Relaxed structures: Y2Te2Se

A second layer was laid on a sheet of Y2Te2Se, in different stackings. The atoms and the in-plane lattice relaxed, and the threefold axis kept the layers from sliding.

A sheet of Y2Te2Se, relaxed in PBE+D3(BJ) (GPAW):
5
Lattice="2.1012 -3.6394 0 2.1012 3.6394 0 0 0 19.9661" pbc="T T F"
Te 2.101 -1.213 6.515
Y 2.101 1.213 8.189
Se 0 0 9.983
Y 2.101 -1.213 11.777
Te 2.101 1.213 13.451

A sheet of Y2Te2Se, two layers, parallel, Te over Te, relaxed in PBE+D3(BJ) (GPAW):
10
Lattice="2.0978 -3.6335 0 2.0978 3.6335 0 0 0 30.4453" pbc="T T F"
Te 2.098 -1.211 6.426
Y 2.098 1.211 8.104
Se 0 0 9.898
Y 2.098 -1.211 11.686
Te 2.098 1.211 13.362
Te 2.098 1.211 17.083
Y 0 0 18.76
Se 2.098 -1.211 20.548
Y 2.098 1.211 22.341
Te 0 0 24.019

A sheet of Y2Te2Se, two layers, parallel, Te over Y, relaxed in PBE+D3(BJ) (GPAW):
10
Lattice="2.0984 -3.6345 0 2.0984 3.6345 0 0 0 29.7453" pbc="T T F"
Te 2.098 -1.212 6.299
Y 2.098 1.212 7.977
Se 0 0 9.77
Y 2.098 -1.212 11.558
Te 2.098 1.212 13.236
Te 2.098 -1.212 16.51
Y 2.098 1.212 18.187
Se 0 0 19.975
Y 2.098 -1.212 21.769
Te 2.098 1.212 23.446

A sheet of Y2Te2Se, two layers, turned 180°, Te over Te, relaxed in PBE+D3(BJ) (GPAW):
10
Lattice="2.0979 -3.6337 0 2.0979 3.6337 0 0 0 30.4453" pbc="T T F"
Te 2.098 -1.211 6.423
Y 2.098 1.211 8.101
Se 0 0 9.894
Y 2.098 -1.211 11.681
Te 2.098 1.211 13.358
Te 2.098 1.211 17.087
Y 2.098 -1.211 18.764
Se 0 0 20.551
Y 2.098 1.211 22.345
Te 2.098 -1.211 24.023

A sheet of Y2Te2Se, two layers, turned 180°, Te over Y, relaxed in PBE+D3(BJ) (GPAW):
10
Lattice="2.0973 -3.6326 0 2.0973 3.6326 0 0 0 29.7453" pbc="T T F"
Te 2.097 -1.211 6.352
Y 2.097 1.211 8.031
Se 0 0 9.825
Y 2.097 -1.211 11.614
Te 2.097 1.211 13.292
Te 2.097 -1.211 16.453
Y 0 0 18.133
Se 2.097 1.211 19.92
Y 2.097 -1.211 21.713
Te 0 0 23.392
